Relaxed structures: SnGe5Si2

In SnGe5Si2, every Si atom was replaced by C or Pb. Each began in the structure of SnGe5Si2, and the atoms and the lattice relaxed within its symmetry.

SnGe5Si2 (Cmm2), relaxed in rVV10 (VASP):
{"group": "Cmm2", "cell": {"a": 8.269, "b": 8.304, "c": 5.867}, "sites": [["Ge", "2a", 0, 0, 0.2573], ["Ge", "4c", 0.25, 0.25, 0.7433], ["Ge", "4d", 0.2422, 0, 0.9914], ["Si", "4e", 0, 0.2413, 0.508], ["Sn", "2b", 0, 0.5, 0.2572]]}

SnGe5Si2 (Cmm2), relaxed in HSE03 (our DFT code):
{"group": "Cmm2", "cell": {"a": 8.108, "b": 8.127, "c": 5.741}, "sites": [["Ge", "2a", 0, 0, 0.2555], ["Ge", "4c", 0.25, 0.25, 0.7446], ["Ge", "4d", 0.2419, 0, 0.9914], ["Si", "4e", 0, 0.2412, 0.5083], ["Sn", "2b", 0, 0.5, 0.2559]]}

SnGe5Si2 (Cmm2), relaxed in LDA (CP2K):
{"group": "Cmm2", "cell": {"a": 7.976, "b": 7.992, "c": 5.645}, "sites": [["Ge", "2a", 0, 0, 0.7454], ["Ge", "4c", 0.25, 0.25, 0.2546], ["Ge", "4d", 0.2421, 0, 0.0084], ["Si", "4e", 0, 0.2414, 0.4918], ["Sn", "2b", 0, 0.5, 0.745]]}

SnGe5C2 (Cmm2), relaxed in rVV10 (VASP):
{"group": "Cmm2", "cell": {"a": 7.388, "b": 7.627, "c": 5.557}, "sites": [["C", "4e", 0, 0.2395, 0.5071], ["Ge", "2a", 0, 0, 0.3032], ["Ge", "4c", 0.25, 0.25, 0.7081], ["Ge", "4d", 0.2396, 0, 0.9847], ["Sn", "2b", 0, 0.5, 0.2972]]}

SnGe5C2 (Cmm2), relaxed in HSE06 (our DFT code):
{"group": "Cmm2", "cell": {"a": 7.314, "b": 7.399, "c": 5.328}, "sites": [["C", "4e", 0, 0.2385, 0.5073], ["Ge", "2a", 0, 0, 0.2975], ["Ge", "4c", 0.25, 0.25, 0.7086], ["Ge", "4d", 0.24, 0, 0.9887], ["Sn", "2b", 0, 0.5, 0.2933]]}

SnGe5C2 (Cmm2), relaxed in HSE03 (our DFT code):
{"group": "Cmm2", "cell": {"a": 7.317, "b": 7.411, "c": 5.339}, "sites": [["C", "4e", 0, 0.2385, 0.5073], ["Ge", "2a", 0, 0, 0.2982], ["Ge", "4c", 0.25, 0.25, 0.7085], ["Ge", "4d", 0.2399, 0, 0.9884], ["Sn", "2b", 0, 0.5, 0.2936]]}

SnGe5C2 (Cmm2), relaxed in LDA (CP2K):
{"group": "Cmm2", "cell": {"a": 7.174, "b": 7.292, "c": 5.257}, "sites": [["C", "4e", 0, 0.239, 0.4927], ["Ge", "2a", 0, 0, 0.7008], ["Ge", "4c", 0.25, 0.25, 0.2906], ["Ge", "4d", 0.2394, 0, 0.0122], ["Sn", "2b", 0, 0.5, 0.7084]]}

SnGe5Pb2 (Cmm2), relaxed in PBEsol (our DFT code):
{"group": "Cmm2", "cell": {"a": 8.541, "b": 8.631, "c": 6.19}, "sites": [["Ge", "2a", 0, 0, 0.2262], ["Ge", "4c", 0.25, 0.25, 0.7738], ["Ge", "4e", 0, 0.24, 0.9931], ["Pb", "4d", 0.2441, 0, 0.5097], ["Sn", "2b", 0, 0.5, 0.2206]]}

SnGe5Pb2 (Cmm2), relaxed in rVV10 (VASP):
{"group": "Cmm2", "cell": {"a": 8.789, "b": 8.872, "c": 6.399}, "sites": [["Ge", "2a", 0, 0, 0.2254], ["Ge", "4c", 0.25, 0.25, 0.7742], ["Ge", "4e", 0, 0.2406, 0.9933], ["Pb", "4d", 0.2443, 0, 0.5091], ["Sn", "2b", 0, 0.5, 0.2214]]}

SnGe5Pb2 (Cmm2), relaxed in HSE06 (our DFT code):
{"group": "Cmm2", "cell": {"a": 8.577, "b": 8.639, "c": 6.181}, "sites": [["Ge", "2a", 0, 0, 0.2273], ["Ge", "4c", 0.25, 0.25, 0.7726], ["Ge", "4e", 0, 0.2409, 0.9933], ["Pb", "4d", 0.2439, 0, 0.5087], ["Sn", "2b", 0, 0.5, 0.2235]]}

SnGe5Pb2 (Cmm2), relaxed in HSE03 (our DFT code):
{"group": "Cmm2", "cell": {"a": 8.596, "b": 8.66, "c": 6.198}, "sites": [["Ge", "2a", 0, 0, 0.7731], ["Ge", "4c", 0.25, 0.25, 0.2272], ["Ge", "4e", 0, 0.2409, 0.0067], ["Pb", "4d", 0.2438, 0, 0.4912], ["Sn", "2b", 0, 0.5, 0.7767]]}

SnGe5Pb2 (Cmm2), relaxed in LDA (CP2K):
{"group": "Cmm2", "cell": {"a": 8.415, "b": 8.46, "c": 6.023}, "sites": [["Ge", "2a", 0, 0, 0.2283], ["Ge", "4c", 0.25, 0.25, 0.7708], ["Ge", "4e", 0, 0.2416, 0.9932], ["Pb", "4d", 0.2435, 0, 0.5082], ["Sn", "2b", 0, 0.5, 0.2274]]}
